Relaxed structures: CuBS2

In CuBS2, one Cu atom in 8 was replaced by Co, Ni or Pb. All runs used one cell of 32 atoms, in which the atoms and the lattice relaxed.

CuBS2 (I-42d), relaxed in r2SCAN+rVV10:
{"group": "I-42d", "cell": {"a": 4.974, "c": 9.016}, "sites": [["B", "4b", 0, 0, 0.5], ["Cu", "4a", 0, 0, 0], ["S", "8d", 0.1975, 0.25, 0.625]]}

Co substituting for Cu in CuBS2 (I-42d), 1 in 8, spin-polarized, relaxed in r2SCAN:
{"group": "I-4", "cell": {"a": 7.051, "c": 18.05}, "sites": [["B", "4e", 0, 0, 0.2497], ["B", "4f", 0, 0.5, 0.5002], ["B", "8g", 0.2499, 0.75, 0.1251], ["Co", "2c", 0, 0.5, 0.25], ["Cu", "2a", 0, 0, 0], ["Cu", "2b", 0, 0, 0.5], ["Cu", "2d", 0, 0.5, 0.75], ["Cu", "8g", 0.2476, 0.7494, 0.3742], ["S", "8g", 0.026, 0.724, 0.5629], ["S", "8g", 0.0264, 0.2236, 0.8127], ["S", "8g", 0.0266, 0.7234, 0.0624], ["S", "8g", 0.027, 0.2261, 0.3111]]}

Co substituting for Cu in CuBS2 (I-42d), 1 in 8, spin-polarized, relaxed in PBEsol:
{"group": "I-4", "cell": {"a": 6.974, "c": 18.011}, "sites": [["B", "4e", 0, 0, 0.2496], ["B", "4f", 0, 0.5, 0.5005], ["B", "8g", 0.2494, 0.2503, 0.3747], ["Co", "2c", 0, 0.5, 0.25], ["Cu", "2a", 0, 0, 0], ["Cu", "2b", 0, 0, 0.5], ["Cu", "2d", 0, 0.5, 0.75], ["Cu", "8g", 0.2467, 0.7488, 0.374], ["S", "8g", 0.0249, 0.7252, 0.5632], ["S", "8g", 0.0255, 0.2244, 0.8127], ["S", "8g", 0.0259, 0.7241, 0.0622], ["S", "8g", 0.0261, 0.2285, 0.3105]]}

Co substituting for Cu in CuBS2 (I-42d), 1 in 8, spin-polarized, relaxed in r2SCAN+rVV10:
{"group": "I-4", "cell": {"a": 7.029, "c": 18.004}, "sites": [["B", "4e", 0, 0, 0.2497], ["B", "4f", 0, 0.5, 0.5002], ["B", "8g", 0.2499, 0.75, 0.1251], ["Co", "2c", 0, 0.5, 0.25], ["Cu", "2a", 0, 0, 0], ["Cu", "2b", 0, 0, 0.5], ["Cu", "2d", 0, 0.5, 0.75], ["Cu", "8g", 0.2476, 0.7494, 0.3742], ["S", "8g", 0.0257, 0.7242, 0.5629], ["S", "8g", 0.0261, 0.2239, 0.8127], ["S", "8g", 0.0263, 0.7237, 0.0624], ["S", "8g", 0.0267, 0.2263, 0.3111]]}

Ni substituting for Cu in CuBS2 (I-42d), 1 in 8, spin-polarized, relaxed in r2SCAN:
{"group": "I-4", "cell": {"a": 7.063, "c": 17.968}, "sites": [["B", "4e", 0, 0, 0.2495], ["B", "4f", 0, 0.5, 0.5004], ["B", "8g", 0.2498, 0.2501, 0.3744], ["Cu", "2a", 0, 0, 0], ["Cu", "2b", 0, 0, 0.5], ["Cu", "2d", 0, 0.5, 0.75], ["Cu", "8g", 0.2464, 0.7495, 0.3743], ["Ni", "2c", 0, 0.5, 0.25], ["S", "8g", 0.026, 0.2236, 0.8129], ["S", "8g", 0.0263, 0.7243, 0.5631], ["S", "8g", 0.0267, 0.723, 0.0624], ["S", "8g", 0.0271, 0.2254, 0.3101]]}

Ni substituting for Cu in CuBS2 (I-42d), 1 in 8, spin-polarized, relaxed in PBEsol:
{"group": "I-4", "cell": {"a": 6.989, "c": 17.93}, "sites": [["B", "4e", 0, 0, 0.2496], ["B", "4f", 0, 0.5, 0.5006], ["B", "8g", 0.2492, 0.2503, 0.3742], ["Cu", "2a", 0, 0, 0], ["Cu", "2b", 0, 0, 0.5], ["Cu", "2d", 0, 0.5, 0.75], ["Cu", "8g", 0.2458, 0.7491, 0.3742], ["Ni", "2c", 0, 0.5, 0.25], ["S", "8g", 0.025, 0.2244, 0.8129], ["S", "8g", 0.0253, 0.7255, 0.5634], ["S", "8g", 0.026, 0.2276, 0.3097], ["S", "8g", 0.0261, 0.7238, 0.0623]]}

Ni substituting for Cu in CuBS2 (I-42d), 1 in 8, spin-polarized, relaxed in r2SCAN+rVV10:
{"group": "I-4", "cell": {"a": 7.043, "c": 17.917}, "sites": [["B", "4e", 0, 0, 0.2495], ["B", "4f", 0, 0.5, 0.5004], ["B", "8g", 0.2498, 0.2501, 0.3744], ["Cu", "2a", 0, 0, 0], ["Cu", "2b", 0, 0, 0.5], ["Cu", "2d", 0, 0.5, 0.75], ["Cu", "8g", 0.2464, 0.7496, 0.3744], ["Ni", "2c", 0, 0.5, 0.25], ["S", "8g", 0.0257, 0.2238, 0.8129], ["S", "8g", 0.0261, 0.7246, 0.5631], ["S", "8g", 0.0265, 0.7233, 0.0624], ["S", "8g", 0.0269, 0.2257, 0.3101]]}

Pb substituting for Cu in CuBS2 (I-42d), 1 in 8, relaxed in r2SCAN:
{"group": "I-4", "cell": {"a": 7.29, "c": 17.766}, "sites": [["B", "4e", 0, 0, 0.2527], ["B", "4f", 0, 0.5, 0.0033], ["B", "8g", 0.2411, 0.2557, 0.8781], ["Cu", "2a", 0, 0, 0], ["Cu", "2b", 0, 0, 0.5], ["Cu", "2d", 0, 0.5, 0.75], ["Cu", "8g", 0.2377, 0.7491, 0.8771], ["Pb", "2c", 0, 0.5, 0.25], ["S", "8g", 0.0272, 0.7155, 0.5586], ["S", "8g", 0.0287, 0.7241, 0.064], ["S", "8g", 0.0296, 0.2228, 0.8104], ["S", "8g", 0.0298, 0.1913, 0.3266]]}

Pb substituting for Cu in CuBS2 (I-42d), 1 in 8, relaxed in PBEsol:
{"group": "I-4", "cell": {"a": 7.203, "c": 17.748}, "sites": [["B", "4e", 0, 0, 0.252], ["B", "4f", 0, 0.5, 0.0035], ["B", "8g", 0.2411, 0.2554, 0.8783], ["Cu", "2a", 0, 0, 0], ["Cu", "2b", 0, 0, 0.5], ["Cu", "2d", 0, 0.5, 0.75], ["Cu", "8g", 0.2382, 0.7493, 0.8769], ["Pb", "2c", 0, 0.5, 0.25], ["S", "8g", 0.0258, 0.7169, 0.5586], ["S", "8g", 0.0274, 0.7254, 0.0638], ["S", "8g", 0.0281, 0.1907, 0.3273], ["S", "8g", 0.0285, 0.2238, 0.8105]]}

Pb substituting for Cu in CuBS2 (I-42d), 1 in 8, relaxed in r2SCAN+rVV10:
{"group": "I-4", "cell": {"a": 7.268, "c": 17.701}, "sites": [["B", "4e", 0, 0, 0.2526], ["B", "4f", 0, 0.5, 0.0034], ["B", "8g", 0.241, 0.2556, 0.8782], ["Cu", "2a", 0, 0, 0], ["Cu", "2b", 0, 0, 0.5], ["Cu", "2d", 0, 0.5, 0.75], ["Cu", "8g", 0.2377, 0.749, 0.877], ["Pb", "2c", 0, 0.5, 0.25], ["S", "8g", 0.0269, 0.7158, 0.5585], ["S", "8g", 0.0283, 0.7245, 0.064], ["S", "8g", 0.0294, 0.1914, 0.3268], ["S", "8g", 0.0294, 0.223, 0.8103]]}
